Relaxed structures: Ru2NiAgAl6

One point defect at a time was put into Ru2NiAgAl6: Ru vacancy (next to 9 Al, 1 Ni and 4 Ru); Ni-on-Ru antisite (next to 9 Al, 1 Ni and 4 Ru); Ru vacancy (next to 1 Ag, 9 Al and 4 Ru). The perfect cell has 30 atoms. Its lattice was held, and the atoms relaxed.

A neutral Ru vacancy (next to 9 Al, 1 Ni and 4 Ru) in Ru2NiAgAl6 (Amm2), 30-atom cell, relaxed in r2SCAN:
29
Lattice="4.4189 -4.4235 0 4.4189 2.2118 -7.0732 4.4189 2.2118 7.0732" pbc="T T T"
Al 6.62 -0.005 -7.036
Al 6.417 0.002 -4.45
Al 4.416 2.068 -4.343
Al 8.788 -0.051 -2.874
Al 6.628 -2.212 -2.821
Al 6.598 2.174 -2.816
Al 4.419 0 -2.6
Ni 8.838 2.212 -1.678
Ni 4.438 -2.277 -1.494
Ni 8.819 -2.147 -1.494
Ag 11.047 0 -1.472
Ag 2.131 0.014 -1.38
Ag 6.706 -0.014 -1.38
Al 6.636 2.217 0.037
Al 6.628 -2.212 0.09
Al 4.419 0 0.125
Al 8.863 0.1 0.1
Al 8.813 4.323 0.1
Ru 4.381 -2.254 1.502
Ru 8.875 -2.17 1.502
Ru 2.209 0.008 1.518
Ru 6.629 -0.008 1.518
Ru 11.047 0 1.51
Al 6.84 2.21 2.623
Al 6.628 -2.212 2.698
Al 8.84 0.144 2.73
Al 4.419 0 2.779
Al 8.888 -2.161 4.199
Al 6.658 0.038 4.258

A neutral Ru vacancy (next to 9 Al, 1 Ni and 4 Ru) in Ru2NiAgAl6 (Amm2), 30-atom cell, relaxed in PBEsol:
29
Lattice="4.4204 -4.4245 0 4.4205 2.2124 -7.044 4.4205 2.2124 7.044" pbc="T T T"
Al 6.627 -0.005 -7.013
Al 6.413 0.002 -4.436
Al 4.417 2.07 -4.324
Al 8.791 -0.05 -2.862
Al 6.631 -2.212 -2.803
Al 6.601 2.174 -2.801
Al 4.42 0 -2.581
Ni 8.841 2.212 -1.669
Ni 4.44 -2.285 -1.481
Ni 8.821 -2.139 -1.481
Ag 11.051 0 -1.465
Ag 2.129 0.015 -1.373
Ag 6.712 -0.015 -1.373
Al 6.634 2.217 0.031
Al 6.631 -2.212 0.085
Al 4.42 0 0.123
Al 8.867 0.12 0.098
Al 8.815 4.305 0.098
Ru 4.382 -2.257 1.494
Ru 8.88 -2.167 1.494
Ru 2.21 0.009 1.51
Ru 6.631 -0.009 1.51
Ru 11.051 0 1.501
Al 6.848 2.211 2.608
Al 6.631 -2.212 2.687
Al 8.845 0.142 2.72
Al 4.42 0 2.766
Al 8.891 -2.162 4.182
Al 6.661 0.038 4.243

A neutral Ru vacancy (next to 9 Al, 1 Ni and 4 Ru) in Ru2NiAgAl6 (Amm2), 30-atom cell, relaxed in r2SCAN+rVV10:
29
Lattice="4.4101 -4.4143 0 4.4101 2.2072 -7.0607 4.4101 2.2072 7.0607" pbc="T T T"
Al 6.601 -0.005 -7.024
Al 6.405 0.002 -4.441
Al 4.407 2.062 -4.336
Al 8.77 -0.052 -2.868
Al 6.615 -2.207 -2.815
Al 6.585 2.17 -2.809
Al 4.41 0 -2.595
Ni 8.82 2.207 -1.669
Ni 4.428 -2.272 -1.487
Ni 8.802 -2.142 -1.487
Ag 11.025 0 -1.469
Ag 2.128 0.014 -1.379
Ag 6.692 -0.014 -1.379
Al 6.63 2.212 0.037
Al 6.615 -2.207 0.087
Al 4.41 0 0.122
Al 8.844 0.107 0.098
Al 8.796 4.308 0.098
Ru 4.372 -2.25 1.497
Ru 8.858 -2.165 1.497
Ru 2.205 0.008 1.513
Ru 6.615 -0.008 1.513
Ru 11.025 0 1.505
Al 6.825 2.205 2.62
Al 6.615 -2.207 2.693
Al 8.823 0.145 2.725
Al 4.41 0 2.774
Al 8.87 -2.155 4.192
Al 6.645 0.037 4.251

A neutral Ni-on-Ru antisite (next to 9 Al, 1 Ni and 4 Ru) in Ru2NiAgAl6 (Amm2), 30-atom cell, relaxed in r2SCAN:
30
Lattice="4.4189 -4.4235 0 4.4189 2.2118 -7.0732 4.4189 2.2118 7.0732" pbc="T T T"
Al 6.618 -0.002 -7.027
Al 4.406 2.188 -6.997
Al 6.563 0.001 -4.393
Al 4.416 2.152 -4.315
Al 6.628 -2.212 -2.803
Al 8.83 -0.019 -2.819
Al 6.615 2.203 -2.798
Al 4.419 0 -2.697
Ni 8.838 2.212 -1.594
Ni 4.43 -2.236 -1.533
Ni 8.827 -2.187 -1.533
Ag 2.167 0.002 -1.417
Ag 6.671 -0.002 -1.417
Ag 11.047 0 -1.442
Al 6.639 2.213 0.047
Al 6.628 -2.212 0.054
Al 4.419 0 0.087
Al 8.851 0.024 0.077
Ru 4.396 -2.238 1.486
Ru 8.861 -2.186 1.486
Ru 2.209 0.005 1.505
Ru 6.629 -0.005 1.505
Ru 11.047 0 1.508
Ni 8.838 2.212 1.454
Al 6.628 -2.212 2.691
Al 6.694 2.211 2.68
Al 4.419 0 2.772
Al 8.841 0.06 2.758
Al 8.845 -2.192 4.254
Al 6.642 0.009 4.275

A neutral Ni-on-Ru antisite (next to 9 Al, 1 Ni and 4 Ru) in Ru2NiAgAl6 (Amm2), 30-atom cell, relaxed in PBEsol:
30
Lattice="4.4204 -4.4245 0 4.4205 2.2124 -7.044 4.4205 2.2124 7.044" pbc="T T T"
Al 6.622 -0.001 -7.001
Al 4.407 2.187 -6.971
Al 6.563 0.002 -4.377
Al 4.418 2.151 -4.3
Al 6.631 -2.212 -2.789
Al 8.834 -0.02 -2.806
Al 6.617 2.203 -2.784
Al 4.42 0 -2.677
Ni 8.841 2.212 -1.583
Ni 4.433 -2.24 -1.52
Ni 8.829 -2.184 -1.52
Ag 2.166 0.002 -1.411
Ag 6.675 -0.002 -1.411
Ag 11.051 0 -1.436
Al 6.64 2.213 0.043
Al 6.631 -2.212 0.051
Al 4.42 0 0.086
Al 8.854 0.025 0.073
Ni 8.841 2.212 1.441
Ru 4.396 -2.24 1.48
Ru 8.865 -2.185 1.48
Ru 2.211 0.006 1.498
Ru 6.63 -0.006 1.498
Ru 11.051 0 1.5
Al 6.631 -2.212 2.679
Al 8.844 0.062 2.744
Al 6.698 2.211 2.668
Al 4.42 0 2.76
Al 8.848 -2.192 4.238
Al 6.645 0.009 4.26

A neutral Ni-on-Ru antisite (next to 9 Al, 1 Ni and 4 Ru) in Ru2NiAgAl6 (Amm2), 30-atom cell, relaxed in r2SCAN+rVV10:
30
Lattice="4.4101 -4.4143 0 4.4101 2.2072 -7.0607 4.4101 2.2072 7.0607" pbc="T T T"
Al 6.604 -0.001 -7.016
Al 4.397 2.183 -6.987
Al 6.549 0.001 -4.384
Al 4.407 2.147 -4.308
Al 6.615 -2.207 -2.797
Al 8.812 -0.02 -2.813
Al 6.601 2.198 -2.792
Al 4.41 0 -2.692
Ni 8.82 2.207 -1.584
Ni 4.421 -2.231 -1.526
Ni 8.809 -2.183 -1.526
Ag 2.163 0.002 -1.414
Ag 6.657 -0.002 -1.414
Ag 11.025 0 -1.44
Al 6.626 2.209 0.045
Al 6.615 -2.207 0.053
Al 4.41 0 0.085
Al 8.833 0.024 0.074
Ni 8.82 2.207 1.446
Ru 4.387 -2.232 1.482
Ru 8.843 -2.182 1.482
Ru 2.204 0.005 1.501
Ru 6.616 -0.005 1.501
Ru 11.025 0 1.503
Al 6.615 -2.207 2.687
Al 6.681 2.206 2.676
Al 4.41 0 2.767
Al 8.823 0.06 2.752
Al 8.828 -2.188 4.248
Al 6.629 0.009 4.269

A neutral Ru vacancy (next to 1 Ag, 9 Al and 4 Ru) in Ru2NiAgAl6 (Amm2), 30-atom cell, relaxed in r2SCAN:
29
Lattice="4.4189 -4.4235 0 4.4189 2.2118 -7.0732 4.4189 2.2118 7.0732" pbc="T T T"
Al 4.455 2.201 -7.003
Al 6.632 0.207 -4.446
Al 4.574 2.213 -4.371
Al 6.692 -2.157 -2.873
Al 4.462 0.035 -2.815
Al 8.838 0 -2.822
Al 6.628 2.212 -2.613
Ni 4.419 -2.212 -1.575
Ni 8.768 -2.214 -1.471
Ag 2.209 0 -1.539
Ni 8.908 2.214 -1.471
Ag 6.647 -0.061 -1.38
Ag 11.028 0.061 -1.38
Al 6.622 -2.269 0.044
Al 2.216 -2.154 0.044
Al 4.383 0.011 0.07
Al 8.838 0 0.12
Al 6.628 2.212 0.101
Ru 4.419 -2.212 1.473
Ru 8.839 -2.204 1.49
Ru 6.594 -0.047 1.537
Ru 11.081 0.047 1.537
Ru 8.836 2.204 1.49
Al 6.625 -2.419 2.627
Al 4.264 -0.001 2.702
Al 6.628 2.212 2.71
Al 8.838 0 2.785
Al 6.564 -0.055 4.2
Al 4.376 2.177 4.258

A neutral Ru vacancy (next to 1 Ag, 9 Al and 4 Ru) in Ru2NiAgAl6 (Amm2), 30-atom cell, relaxed in PBEsol:
29
Lattice="4.4204 -4.4245 0 4.4205 2.2124 -7.044 4.4205 2.2124 7.044" pbc="T T T"
Al 4.464 2.201 -6.978
Al 6.635 0.212 -4.43
Al 4.576 2.214 -4.355
Al 6.694 -2.155 -2.863
Al 4.465 0.034 -2.801
Al 8.841 0 -2.802
Al 6.631 2.212 -2.594
Ni 4.42 -2.212 -1.561
Ni 8.768 -2.212 -1.458
Ag 2.21 0 -1.541
Ni 8.914 2.212 -1.458
Ag 6.646 -0.065 -1.37
Ag 11.036 0.065 -1.37
Al 6.622 -2.279 0.039
Al 2.219 -2.146 0.039
Al 4.377 0.011 0.066
Al 8.841 0 0.115
Al 6.631 2.212 0.099
Ru 4.42 -2.212 1.465
Ru 8.842 -2.203 1.483
Ru 6.595 -0.05 1.529
Ru 11.087 0.05 1.529
Ru 8.84 2.203 1.483
Al 6.626 -2.424 2.614
Al 4.265 -0.002 2.689
Al 6.631 2.212 2.699
Al 8.841 0 2.771
Al 6.567 -0.057 4.181
Al 4.376 2.179 4.243

A neutral Ru vacancy (next to 1 Ag, 9 Al and 4 Ru) in Ru2NiAgAl6 (Amm2), 30-atom cell, relaxed in r2SCAN+rVV10:
29
Lattice="4.4101 -4.4143 0 4.4101 2.2072 -7.0607 4.4101 2.2072 7.0607" pbc="T T T"
Al 4.449 2.196 -6.992
Al 6.619 0.208 -4.438
Al 4.566 2.208 -4.364
Al 6.679 -2.152 -2.868
Al 4.454 0.034 -2.809
Al 8.82 0 -2.816
Al 6.615 2.207 -2.607
Ni 4.41 -2.207 -1.568
Ni 8.752 -2.208 -1.466
Ag 2.205 0 -1.538
Ni 8.889 2.208 -1.466
Ag 6.633 -0.062 -1.376
Ag 11.008 0.062 -1.376
Al 6.609 -2.268 0.043
Al 2.212 -2.147 0.043
Al 4.371 0.011 0.068
Al 8.82 0 0.117
Al 6.615 2.207 0.099
Ru 4.41 -2.207 1.468
Ru 8.822 -2.199 1.486
Ru 6.581 -0.047 1.532
Ru 11.059 0.047 1.532
Ru 8.818 2.199 1.486
Al 6.611 -2.415 2.623
Al 4.254 -0.001 2.697
Al 6.615 2.207 2.706
Al 8.82 0 2.78
Al 6.551 -0.056 4.193
Al 4.367 2.173 4.251
